Relaxed structures: NiAu4Ag

In NiAu4Ag, a fraction x of the Au atoms was replaced by In. Every composition used one cell of 12 atoms with 8 of these sites, and the atoms and the lattice relaxed.

NiAu4Ag (P4/mmm), relaxed in r2SCAN (VASP):
{"group": "P4/mmm", "cell": {"a": 2.9, "c": 11.636}, "sites": [["Ag", "1d", 0.5, 0.5, 0.5], ["Au", "2g", 0, 0, 0.3227], ["Au", "2h", 0.5, 0.5, 0.1423], ["Ni", "1a", 0, 0, 0]]}

NiAu4Ag (P4/mmm), relaxed in PBEsol (VASP):
{"group": "P4/mmm", "cell": {"a": 2.864, "c": 11.558}, "sites": [["Ag", "1d", 0.5, 0.5, 0.5], ["Au", "2g", 0, 0, 0.3234], ["Au", "2h", 0.5, 0.5, 0.144], ["Ni", "1a", 0, 0, 0]]}

Ni2In3Au5Ag2 (Imm2), unstable to distortion according to a learned potential, relaxed in PBEsol (VASP):
{"group": "Imm2", "cell": {"a": 4.114, "b": 4.116, "c": 23.721}, "sites": [["Ag", "2b", 0, 0.5, 0.2473], ["Ag", "2b", 0, 0.5, 0.748], ["Au", "2a", 0, 0, 0.3391], ["Au", "2a", 0, 0, 0.6604], ["Au", "2b", 0, 0.5, 0.0709], ["Au", "2b", 0, 0.5, 0.5724], ["Au", "2b", 0, 0.5, 0.9297], ["In", "2a", 0, 0, 0.1582], ["In", "2a", 0, 0, 0.8342], ["In", "2b", 0, 0.5, 0.435], ["Ni", "2a", 0, 0, 0.0023], ["Ni", "2a", 0, 0, 0.5024]]}

Ni2In5Au3Ag2 (Imm2), unstable to distortion according to a learned potential, relaxed in PBEsol (VASP):
{"group": "Imm2", "cell": {"a": 4.137, "b": 4.158, "c": 24.787}, "sites": [["Ag", "2b", 0, 0.5, 0.2522], ["Ag", "2b", 0, 0.5, 0.7559], ["Au", "2a", 0, 0, 0.8399], ["Au", "2b", 0, 0.5, 0.5719], ["Au", "2b", 0, 0.5, 0.9253], ["In", "2a", 0, 0, 0.1637], ["In", "2a", 0, 0, 0.3377], ["In", "2a", 0, 0, 0.6642], ["In", "2b", 0, 0.5, 0.0597], ["In", "2b", 0, 0.5, 0.4342], ["Ni", "2a", 0, 0, 0.4977], ["Ni", "2a", 0, 0, 0.9975]]}

NiIn3AuAg (I4/mmm), unstable to distortion according to a learned potential, relaxed in PBEsol (VASP):
{"group": "I4/mmm", "cell": {"a": 4.266, "c": 24.41}, "sites": [["Ag", "2a", 0, 0, 0], ["Ag", "2b", 0, 0, 0.5], ["Au", "4e", 0, 0, 0.1787], ["In", "4e", 0, 0, 0.3101], ["In", "8g", 0, 0.5, 0.0882], ["Ni", "4d", 0, 0.5, 0.25]]}

NiIn4Ag (P4/mmm), relaxed in r2SCAN (VASP):
{"group": "P4/mmm", "cell": {"a": 3.119, "c": 12.723}, "sites": [["Ag", "1d", 0.5, 0.5, 0.5], ["In", "2g", 0, 0, 0.3335], ["In", "2h", 0.5, 0.5, 0.1261], ["Ni", "1a", 0, 0, 0]]}

NiIn4Ag (P4/mmm), relaxed in PBEsol (VASP):
{"group": "P4/mmm", "cell": {"a": 3.1, "c": 12.536}, "sites": [["Ag", "1d", 0.5, 0.5, 0.5], ["In", "2g", 0, 0, 0.335], ["In", "2h", 0.5, 0.5, 0.1277], ["Ni", "1a", 0, 0, 0]]}
